Relaxed structures: Sc4PtNi2Al

Biaxial strain was applied to Sc4PtNi2Al in the (0001) plane. Positive strain is tensile. Indices refer to the conventional cell of the ordered crystal (R-3m). The atoms and the rest of the lattice relaxed, so that the only stress is the imposed one.

Sc4PtNi2Al (R-3m), relaxed in SG4 (VASP):
{"group": "R-3m", "cell": {"a": 4.554, "c": 22.59}, "sites": [["Al", "3b", 0, 0, 0.5], ["Ni", "6c", 0, 0, 0.2405], ["Pt", "3a", 0, 0, 0], ["Sc", "6c", 0, 0, 0.1212], ["Sc", "6c", 0, 0, 0.3728]]}

Sc4PtNi2Al (R-3m), relaxed in HSE06 (our DFT code):
{"group": "R-3m", "cell": {"a": 4.583, "c": 22.851}, "sites": [["Al", "3b", 0, 0, 0.5], ["Ni", "6c", 0, 0, 0.2381], ["Pt", "3a", 0, 0, 0], ["Sc", "6c", 0, 0, 0.121], ["Sc", "6c", 0, 0, 0.3732]]}

Sc4PtNi2Al (R-3m), relaxed in HSE12s (our DFT code):
{"group": "R-3m", "cell": {"a": 4.585, "c": 22.871}, "sites": [["Al", "3b", 0, 0, 0.5], ["Ni", "6c", 0, 0, 0.2377], ["Pt", "3a", 0, 0, 0], ["Sc", "6c", 0, 0, 0.1209], ["Sc", "6c", 0, 0, 0.3731]]}

Sc4PtNi2Al (R-3m), -0.5% biaxial strain in the (0001) plane, relaxed in r2SCAN (our DFT code):
{"group": "R-3m", "cell": {"a": 4.549, "c": 22.919}, "sites": [["Al", "3b", 0, 0, 0.5], ["Ni", "6c", 0, 0, 0.2381], ["Pt", "3a", 0, 0, 0], ["Sc", "6c", 0, 0, 0.1208], ["Sc", "6c", 0, 0, 0.3735]]}

Sc4PtNi2Al (R-3m), -0.5% biaxial strain in the (0001) plane, relaxed in PBEsol (our DFT code):
{"group": "R-3m", "cell": {"a": 4.516, "c": 22.718}, "sites": [["Al", "3b", 0, 0, 0.5], ["Ni", "6c", 0, 0, 0.2388], ["Pt", "3a", 0, 0, 0], ["Sc", "6c", 0, 0, 0.121], ["Sc", "6c", 0, 0, 0.3734]]}

Sc4PtNi2Al (R-3m), -0.5% biaxial strain in the (0001) plane, relaxed in SG4 (VASP):
{"group": "R-3m", "cell": {"a": 4.531, "c": 22.688}, "sites": [["Al", "3b", 0, 0, 0.5], ["Ni", "6c", 0, 0, 0.2401], ["Pt", "3a", 0, 0, 0], ["Sc", "6c", 0, 0, 0.1211], ["Sc", "6c", 0, 0, 0.3731]]}

Sc4PtNi2Al (R-3m), -0.5% biaxial strain in the (0001) plane, relaxed in HSE06 (our DFT code):
{"group": "R-3m", "cell": {"a": 4.56, "c": 22.954}, "sites": [["Al", "3b", 0, 0, 0.5], ["Ni", "6c", 0, 0, 0.2377], ["Pt", "3a", 0, 0, 0], ["Sc", "6c", 0, 0, 0.1209], ["Sc", "6c", 0, 0, 0.3736]]}

Sc4PtNi2Al (R-3m), -0.5% biaxial strain in the (0001) plane, relaxed in HSE12s (our DFT code):
{"group": "R-3m", "cell": {"a": 4.563, "c": 22.976}, "sites": [["Al", "3b", 0, 0, 0.5], ["Ni", "6c", 0, 0, 0.2373], ["Pt", "3a", 0, 0, 0], ["Sc", "6c", 0, 0, 0.1208], ["Sc", "6c", 0, 0, 0.3735]]}

Sc4PtNi2Al (R-3m), -1% biaxial strain in the (0001) plane, relaxed in r2SCAN (our DFT code):
{"group": "R-3m", "cell": {"a": 4.526, "c": 23.032}, "sites": [["Al", "3b", 0, 0, 0.5], ["Ni", "6c", 0, 0, 0.2376], ["Pt", "3a", 0, 0, 0], ["Sc", "6c", 0, 0, 0.1207], ["Sc", "6c", 0, 0, 0.3738]]}

Sc4PtNi2Al (R-3m), -1% biaxial strain in the (0001) plane, relaxed in PBEsol (our DFT code):
{"group": "R-3m", "cell": {"a": 4.493, "c": 22.831}, "sites": [["Al", "3b", 0, 0, 0.5], ["Ni", "6c", 0, 0, 0.2383], ["Pt", "3a", 0, 0, 0], ["Sc", "6c", 0, 0, 0.1208], ["Sc", "6c", 0, 0, 0.3738]]}

Sc4PtNi2Al (R-3m), -1% biaxial strain in the (0001) plane, relaxed in SG4 (VASP):
{"group": "R-3m", "cell": {"a": 4.508, "c": 22.791}, "sites": [["Al", "3b", 0, 0, 0.5], ["Ni", "6c", 0, 0, 0.2397], ["Pt", "3a", 0, 0, 0], ["Sc", "6c", 0, 0, 0.121], ["Sc", "6c", 0, 0, 0.3735]]}

Sc4PtNi2Al (R-3m), -1% biaxial strain in the (0001) plane, relaxed in HSE06 (our DFT code):
{"group": "R-3m", "cell": {"a": 4.537, "c": 23.064}, "sites": [["Al", "3b", 0, 0, 0.5], ["Ni", "6c", 0, 0, 0.2372], ["Pt", "3a", 0, 0, 0], ["Sc", "6c", 0, 0, 0.1208], ["Sc", "6c", 0, 0, 0.3739]]}

Sc4PtNi2Al (R-3m), -1% biaxial strain in the (0001) plane, relaxed in HSE12s (our DFT code):
{"group": "R-3m", "cell": {"a": 4.54, "c": 23.09}, "sites": [["Al", "3b", 0, 0, 0.5], ["Ni", "6c", 0, 0, 0.2368], ["Pt", "3a", 0, 0, 0], ["Sc", "6c", 0, 0, 0.1207], ["Sc", "6c", 0, 0, 0.3738]]}

Sc4PtNi2Al (R-3m), -1.5% biaxial strain in the (0001) plane, relaxed in r2SCAN (our DFT code):
{"group": "R-3m", "cell": {"a": 4.504, "c": 23.15}, "sites": [["Al", "3b", 0, 0, 0.5], ["Ni", "6c", 0, 0, 0.237], ["Pt", "3a", 0, 0, 0], ["Sc", "6c", 0, 0, 0.1207], ["Sc", "6c", 0, 0, 0.3742]]}

Sc4PtNi2Al (R-3m), -1.5% biaxial strain in the (0001) plane, relaxed in PBEsol (our DFT code):
{"group": "R-3m", "cell": {"a": 4.47, "c": 22.95}, "sites": [["Al", "3b", 0, 0, 0.5], ["Ni", "6c", 0, 0, 0.2377], ["Pt", "3a", 0, 0, 0], ["Sc", "6c", 0, 0, 0.1207], ["Sc", "6c", 0, 0, 0.3741]]}

Sc4PtNi2Al (R-3m), -1.5% biaxial strain in the (0001) plane, relaxed in SG4 (VASP):
{"group": "R-3m", "cell": {"a": 4.486, "c": 22.901}, "sites": [["Al", "3b", 0, 0, 0.5], ["Ni", "6c", 0, 0, 0.2392], ["Pt", "3a", 0, 0, 0], ["Sc", "6c", 0, 0, 0.1209], ["Sc", "6c", 0, 0, 0.3738]]}

Sc4PtNi2Al (R-3m), -1.5% biaxial strain in the (0001) plane, relaxed in HSE06 (our DFT code):
{"group": "R-3m", "cell": {"a": 4.514, "c": 23.181}, "sites": [["Al", "3b", 0, 0, 0.5], ["Ni", "6c", 0, 0, 0.2367], ["Pt", "3a", 0, 0, 0], ["Sc", "6c", 0, 0, 0.1208], ["Sc", "6c", 0, 0, 0.3743]]}

Sc4PtNi2Al (R-3m), -1.5% biaxial strain in the (0001) plane, relaxed in HSE12s (our DFT code):
{"group": "R-3m", "cell": {"a": 4.517, "c": 23.209}, "sites": [["Al", "3b", 0, 0, 0.5], ["Ni", "6c", 0, 0, 0.2362], ["Pt", "3a", 0, 0, 0], ["Sc", "6c", 0, 0, 0.1207], ["Sc", "6c", 0, 0, 0.3742]]}

Sc4PtNi2Al (R-3m), -1.5% biaxial strain in the (0001) plane, other dimensions held, relaxed in r2SCAN (our DFT code):
{"group": "R-3m", "cell": {"a": 4.504, "c": 22.811}, "sites": [["Al", "3b", 0, 0, 0.5], ["Ni", "6c", 0, 0, 0.2383], ["Pt", "3a", 0, 0, 0], ["Sc", "6c", 0, 0, 0.1209], ["Sc", "6c", 0, 0, 0.3737]]}

Sc4PtNi2Al (R-3m), -1.5% biaxial strain in the (0001) plane, other dimensions held, relaxed in PBEsol (our DFT code):
{"group": "R-3m", "cell": {"a": 4.47, "c": 22.612}, "sites": [["Al", "3b", 0, 0, 0.5], ["Ni", "6c", 0, 0, 0.239], ["Pt", "3a", 0, 0, 0], ["Sc", "6c", 0, 0, 0.1211], ["Sc", "6c", 0, 0, 0.3737]]}

Sc4PtNi2Al (R-3m), -1.5% biaxial strain in the (0001) plane, other dimensions held, relaxed in SG4 (VASP):
{"group": "R-3m", "cell": {"a": 4.486, "c": 22.59}, "sites": [["Al", "3b", 0, 0, 0.5], ["Ni", "6c", 0, 0, 0.2402], ["Pt", "3a", 0, 0, 0], ["Sc", "6c", 0, 0, 0.1212], ["Sc", "6c", 0, 0, 0.3735]]}

Sc4PtNi2Al (R-3m), -1.5% biaxial strain in the (0001) plane, other dimensions held, relaxed in HSE06 (our DFT code):
{"group": "R-3m", "cell": {"a": 4.514, "c": 22.85}, "sites": [["Al", "3b", 0, 0, 0.5], ["Ni", "6c", 0, 0, 0.238], ["Pt", "3a", 0, 0, 0], ["Sc", "6c", 0, 0, 0.121], ["Sc", "6c", 0, 0, 0.3739]]}

Sc4PtNi2Al (R-3m), -1.5% biaxial strain in the (0001) plane, other dimensions held, relaxed in HSE12s (our DFT code):
{"group": "R-3m", "cell": {"a": 4.517, "c": 22.869}, "sites": [["Al", "3b", 0, 0, 0.5], ["Ni", "6c", 0, 0, 0.2376], ["Pt", "3a", 0, 0, 0], ["Sc", "6c", 0, 0, 0.1209], ["Sc", "6c", 0, 0, 0.3738]]}
